Relaxed structures: HfZrSSe3

One point defect at a time was put into HfZrSSe3: Se vacancy (site 3 of 3); Zr vacancy (next to 2 S and 4 Se); Hf interstitial. The perfect cell has 24 atoms. Its lattice was held, and the atoms relaxed.

HfZrSSe3 (P2/m), relaxed in r2SCAN+D3(BJ):
{"group": "P2/m", "cell": {"a": 6.471, "b": 3.738, "c": 12.261, "beta": 90.02}, "sites": [["Hf", "1e", 0.5, 0.5, 0], ["Hf", "1h", 0.5, 0.5, 0.5], ["S", "2m", 0.3352, 0, 0.3869], ["Se", "2m", 0.3361, 0, 0.872], ["Se", "2n", 0.1685, 0.5, 0.6295], ["Se", "2n", 0.1695, 0.5, 0.1288], ["Zr", "1a", 0, 0, 0], ["Zr", "1c", 0, 0, 0.5]]}

HfZrSSe3 (P2/m), relaxed in rVV10:
{"group": "P2/m", "cell": {"a": 6.536, "b": 3.777, "c": 12.254, "beta": 90.02}, "sites": [["Hf", "1e", 0.5, 0.5, 0], ["Hf", "1h", 0.5, 0.5, 0.5], ["S", "2m", 0.3348, 0, 0.3855], ["Se", "2m", 0.3359, 0, 0.8693], ["Se", "2n", 0.1681, 0.5, 0.6321], ["Se", "2n", 0.1692, 0.5, 0.1314], ["Zr", "1a", 0, 0, 0], ["Zr", "1c", 0, 0, 0.5]]}

HfZrSSe3 (P2/m), relaxed in r2SCAN+rVV10:
{"group": "P2/m", "cell": {"a": 6.474, "b": 3.74, "c": 12.275, "beta": 90.02}, "sites": [["Hf", "1e", 0.5, 0.5, 0], ["Hf", "1h", 0.5, 0.5, 0.5], ["S", "2m", 0.3352, 0, 0.3869], ["Se", "2m", 0.3361, 0, 0.872], ["Se", "2n", 0.1686, 0.5, 0.6295], ["Se", "2n", 0.1696, 0.5, 0.1288], ["Zr", "1a", 0, 0, 0], ["Zr", "1c", 0, 0, 0.5]]}

A neutral Se vacancy (site 3 of 3) in HfZrSSe3 (P2/m), 24-atom cell, spin-polarized, relaxed in r2SCAN+D3(BJ):
23
Lattice="-6.4709 3.7376 0.0013 6.4709 3.7376 -0.0013 0.002 -3.7376 -12.2615" pbc="T T T"
Se 1.118 -1.869 -10.7
Se -2.17 0.009 -10.709
Se 4.3 -0.009 -10.71
Se 1.108 1.869 -10.683
Se -1.085 1.869 -7.757
Se 5.366 1.869 -7.7
S 2.148 -0.017 -7.46
S 2.148 3.755 -7.46
Hf -3.146 1.869 -6.193
Zr -0.031 0.015 -6.12
Hf 3.229 1.869 -6.099
Zr -0.031 3.722 -6.12
S -2.187 0.03 -4.722
S -2.187 3.708 -4.722
Se 1.067 1.869 -4.514
Se -1.09 1.869 -1.585
Se -4.294 3.725 -1.592
Se 2.177 3.75 -1.593
Se -1.076 5.606 -1.605
Hf -3.226 1.869 -0.005
Hf 3.244 1.869 -0.043
Zr -6.462 3.74 -0.005
Zr 0.008 3.736 -0.006

A neutral Se vacancy (site 3 of 3) in HfZrSSe3 (P2/m), 24-atom cell, spin-polarized, relaxed in rVV10:
23
Lattice="-6.5357 3.7765 0.0014 6.5357 3.7765 -0.0014 0.0023 -3.7765 -12.2536" pbc="T T T"
Se 1.129 -1.888 -10.663
Se -2.194 0.012 -10.673
Se 4.342 -0.012 -10.674
Se 1.117 1.888 -10.64
Se -1.099 1.888 -7.791
Se 5.43 1.888 -7.719
S 2.165 -0.021 -7.46
S 2.165 3.798 -7.46
Hf -3.174 1.888 -6.183
Zr -0.035 0.03 -6.114
Hf 3.269 1.888 -6.091
Zr -0.035 3.747 -6.114
S -2.201 0.029 -4.696
S -2.201 3.748 -4.696
Se 1.077 1.888 -4.478
Se -1.1 1.888 -1.614
Se -4.342 3.76 -1.625
Se 2.194 3.793 -1.627
Se -1.082 5.665 -1.639
Hf 3.277 1.888 -0.055
Zr 0.009 0.003 -0.006
Hf -3.259 1.888 -0.004
Zr 0.009 3.773 -0.006

A neutral Se vacancy (site 3 of 3) in HfZrSSe3 (P2/m), 24-atom cell, spin-polarized, relaxed in r2SCAN+rVV10:
23
Lattice="-6.4744 3.7397 0.0015 6.4744 3.7397 -0.0015 0.0024 -3.7397 -12.2749" pbc="T T T"
Se 1.119 -1.87 -10.711
Se -2.171 0.009 -10.721
Se 4.304 -0.009 -10.722
Se 1.11 1.87 -10.695
Se -1.087 1.87 -7.766
Se 5.368 1.87 -7.708
S 2.149 -0.018 -7.468
S 2.149 3.757 -7.468
Hf -3.147 1.87 -6.2
Zr -0.031 0.018 -6.129
Hf 3.232 1.87 -6.107
Zr -0.031 3.721 -6.129
S -2.188 0.029 -4.728
S -2.188 3.71 -4.728
Se 1.068 1.87 -4.521
Se -1.091 1.87 -1.587
Se -4.295 3.728 -1.591
Se 2.179 3.751 -1.592
Se -1.077 5.609 -1.605
Hf -3.228 1.87 -0.005
Hf 3.246 1.87 -0.041
Zr -6.466 3.742 -0.005
Zr 0.009 3.738 -0.006

A neutral Zr vacancy (next to 2 S and 4 Se) in HfZrSSe3 (P2/m), 24-atom cell, relaxed in r2SCAN+D3(BJ):
23
Lattice="-6.4709 3.7376 0.0013 6.4709 3.7376 -0.0013 0.002 -3.7376 -12.2615" pbc="T T T"
Se -2.35 -0.026 -10.796
Se 4.125 -0.025 -10.758
Se 0.946 -1.892 -10.724
Se 0.945 1.844 -10.725
S 2.555 0.032 -7.654
S -2.772 0.032 -7.577
Se 6.069 1.533 -7.056
Se -0.405 2.266 -7.065
Hf 3.263 1.742 -6.077
Hf -3.212 2.059 -6.078
Zr -0.563 0.033 -5.937
Se 0.843 2.132 -5.004
Se 0.845 5.416 -4.994
S -2.516 3.767 -4.505
S 4.061 3.766 -4.402
Se -1.249 1.843 -1.624
Se -4.486 3.712 -1.64
Se 1.987 3.712 -1.645
Se -1.249 5.586 -1.625
Hf 3.065 1.845 -0.079
Hf 3.065 5.581 -0.079
Zr -0.174 3.715 -0.04
Zr 6.297 3.714 -0.045

A neutral Zr vacancy (next to 2 S and 4 Se) in HfZrSSe3 (P2/m), 24-atom cell, relaxed in rVV10:
23
Lattice="-6.5357 3.7765 0.0014 6.5357 3.7765 -0.0014 0.0023 -3.7765 -12.2536" pbc="T T T"
Se -2.385 -0.027 -10.76
Se 0.95 -1.914 -10.676
Se 4.161 -0.026 -10.719
Se 0.95 1.862 -10.677
S 2.589 0.033 -7.683
S -2.817 0.032 -7.592
Se 6.147 1.56 -7.095
Se -0.394 2.279 -7.104
Hf 3.297 1.756 -6.082
Hf -3.242 2.085 -6.084
Zr -0.561 0.034 -5.922
Se 0.866 2.156 -4.967
Se 0.868 5.472 -4.956
S -2.521 3.806 -4.493
S 4.112 3.805 -4.379
Se -4.541 3.75 -1.673
Se 1.99 3.749 -1.677
Se -1.26 1.861 -1.646
Se -1.261 5.643 -1.647
Hf 3.085 1.863 -0.08
Hf 3.085 5.639 -0.081
Zr -0.185 3.755 -0.023
Zr 6.347 3.755 -0.04

A neutral Zr vacancy (next to 2 S and 4 Se) in HfZrSSe3 (P2/m), 24-atom cell, relaxed in r2SCAN+rVV10:
23
Lattice="-6.4744 3.7397 0.0015 6.4744 3.7397 -0.0015 0.0024 -3.7397 -12.2749" pbc="T T T"
Se -2.333 -0.021 -10.808
Se 4.145 -0.021 -10.769
Se 0.964 -1.889 -10.738
Se 0.964 1.849 -10.738
S 2.535 0.028 -7.661
S -2.799 0.027 -7.585
Se 6.05 1.529 -7.065
Se -0.429 2.262 -7.073
Hf 3.247 1.738 -6.083
Hf -3.23 2.055 -6.084
Zr -0.578 0.028 -5.944
Se 0.827 2.129 -5.01
Se 0.828 5.413 -5.001
S -2.532 3.765 -4.51
S 4.049 3.764 -4.407
Se -1.234 1.847 -1.626
Se -4.47 3.719 -1.64
Se 2.006 3.718 -1.645
Se -1.234 5.593 -1.627
Hf 3.084 1.85 -0.078
Hf 3.084 5.588 -0.079
Zr -0.157 3.721 -0.041
Zr 6.318 3.72 -0.046

A neutral Hf interstitial in HfZrSSe3 (P2/m), 24-atom cell, relaxed in r2SCAN+D3(BJ):
25
Lattice="-6.4709 3.7376 0.0013 6.4709 3.7376 -0.0013 0.002 -3.7376 -12.2615" pbc="T T T"
Se -2.165 0 -10.663
Se 4.341 0 -10.69
Se 1.173 -1.916 -10.642
Se 1.173 1.916 -10.642
Hf 0.071 0 -9.154
Se 5.322 1.825 -7.747
Se -1.149 1.913 -7.745
S 2.119 0 -7.583
S 2.124 3.738 -7.536
Zr -0.052 0 -6.083
Hf -3.311 1.817 -6.088
Hf 3.16 1.921 -6.089
Zr 0.016 3.738 -6.062
S -2.232 3.738 -4.799
S -2.237 0 -4.699
Se -5.401 1.872 -4.484
Se 1.07 1.866 -4.486
Se -1.055 1.874 -1.628
Se 2.216 3.738 -1.612
Se -1.055 5.601 -1.628
Se -4.246 3.738 -1.534
Zr -0.012 0 -0.054
Hf -3.159 1.818 -0.06
Hf 3.312 1.919 -0.061
Zr 0.045 3.738 -0.013

A neutral Hf interstitial in HfZrSSe3 (P2/m), 24-atom cell, relaxed in rVV10:
25
Lattice="-6.5357 3.7765 0.0014 6.5357 3.7765 -0.0014 0.0023 -3.7765 -12.2536" pbc="T T T"
Se -2.192 0 -10.653
Se 4.388 0 -10.672
Se 1.19 -1.946 -10.634
Se 1.19 1.946 -10.634
Hf 0.08 0 -9.148
Se 5.372 1.836 -7.745
Se -1.164 1.941 -7.744
S 2.142 0 -7.566
S 2.143 3.777 -7.526
Hf -3.346 1.835 -6.058
Hf 3.19 1.941 -6.059
Zr -0.057 0 -6.042
Zr 0.018 3.777 -6.033
S -2.252 3.777 -4.753
S -2.258 0 -4.651
Se -5.458 1.892 -4.427
Se 1.078 1.885 -4.428
Se -1.065 1.895 -1.684
Se 2.236 3.777 -1.666
Se -1.065 5.658 -1.684
Se -4.29 3.777 -1.587
Zr -0.016 0 -0.083
Hf -3.187 1.834 -0.087
Hf 3.348 1.942 -0.088
Zr 0.045 3.777 -0.045

A neutral Hf interstitial in HfZrSSe3 (P2/m), 24-atom cell, relaxed in r2SCAN+rVV10:
25
Lattice="-6.4744 3.7397 0.0015 6.4744 3.7397 -0.0015 0.0024 -3.7397 -12.2749" pbc="T T T"
Se 1.174 -1.915 -10.655
Se -2.165 0 -10.675
Se 4.343 0 -10.701
Se 1.174 1.915 -10.655
Hf 0.072 0 -9.164
Se 5.326 1.827 -7.755
Se -1.149 1.912 -7.753
S 2.119 0 -7.591
S 2.126 3.74 -7.545
Zr -0.052 0 -6.086
Hf -3.312 1.818 -6.095
Hf 3.162 1.922 -6.097
Zr 0.016 3.74 -6.069
S -2.234 3.74 -4.803
S -2.239 0 -4.703
Se -5.403 1.872 -4.489
Se 1.072 1.868 -4.49
Se -1.057 1.874 -1.63
Se 2.218 3.74 -1.615
Se -1.057 5.605 -1.63
Se -4.249 3.74 -1.536
Zr -0.012 0 -0.054
Hf -3.161 1.819 -0.059
Hf 3.313 1.92 -0.06
Zr 0.045 3.74 -0.017
